Computed properties of Y4Si2N (I4/mmm)

Y4Si2N was built from Y4Ge2N (I4/mmm) by replacing Ge by Si.

We optimised the atoms and lattice with plane-wave r2SCAN in our DFT code, keeping the symmetry. We then ran the hybrid HISS (our DFT code) on the result. For comparison we relaxed it with PBEsol (our DFT code) and the machine-learned potential PET-OMAD-S.

Computing times, on virtual CPUs of a shared Intel Xeon server
Method | k-points | One run
r2SCAN (our DFT code) | 8×8×8 | 75 s on 1 CPU
PBEsol (our DFT code) | 8×8×8 | 58 s on 1 CPU
HSE06 (our DFT code) | 7×7×7 | 69 s on 6 CPUs
HISS (our DFT code) | 7×7×7 | 68 s on 6 CPUs
PET-OMAD-S | n/a | under 1 s on 1 CPU
One run is the wall time to compute the 7-atom cell from scratch, at fixed geometry with those k-points, plus any analysis of its bands, orbitals and charges, which differs between methods.

HISS tends to make a metal's bands too wide and its moments too large, so a GGA is often nearer to measurement. HISS is a doubly range-separated hybrid on PBE, with exact exchange only at middle range. The density of states is a broadened average over interpolated bands, and can be 20% or more from the value at the Fermi level itself.

The crystal is tetragonal (I4/mmm). Its primitive cell in POSCAR format:
Y4Si2N
1.0
0 -4.5613 0
-4.5613 0 0
2.2806 -2.2806 -7.6124
N Si Y
1 2 4
Direct
0 0 0
0.3625 0.6375 0.275
0.6375 0.3625 0.725
0.5 0 0
0 0.5 0
0.1702 0.8298 0.6597
0.8298 0.1702 0.3403

At 0 K, PBEsol finds an imaginary vibration in a supercell of 189 atoms, which may only come from too few k-points.

Property | r2SCAN | PBEsol | PET-OMAD-S | HISS
Formation energy (eV/atom) | −1.051 | −0.980 | −1.021 | n/a
Volume per atom (Å³) | 22.63 | 21.95 | 21.91 | n/a
Bulk modulus (GPa) | n/a | 91 | 86 | n/a
Density of states at E_F (states/eV per atom) | 0.70 | 0.73 | n/a | 0.63
Shear modulus (GPa) | n/a | 51 | 54 | n/a
Debye temperature from elasticity (K) | n/a | 393 | 402 | n/a
Highest phonon at Γ (cm⁻¹) | n/a | 509 | 501 | n/a

It has no band gap in r2SCAN, and the states at the Fermi level are mainly Y d. It has none in HSE06 or HISS either. r2SCAN-L in the program VASP has no result, as it failed a test of convergence.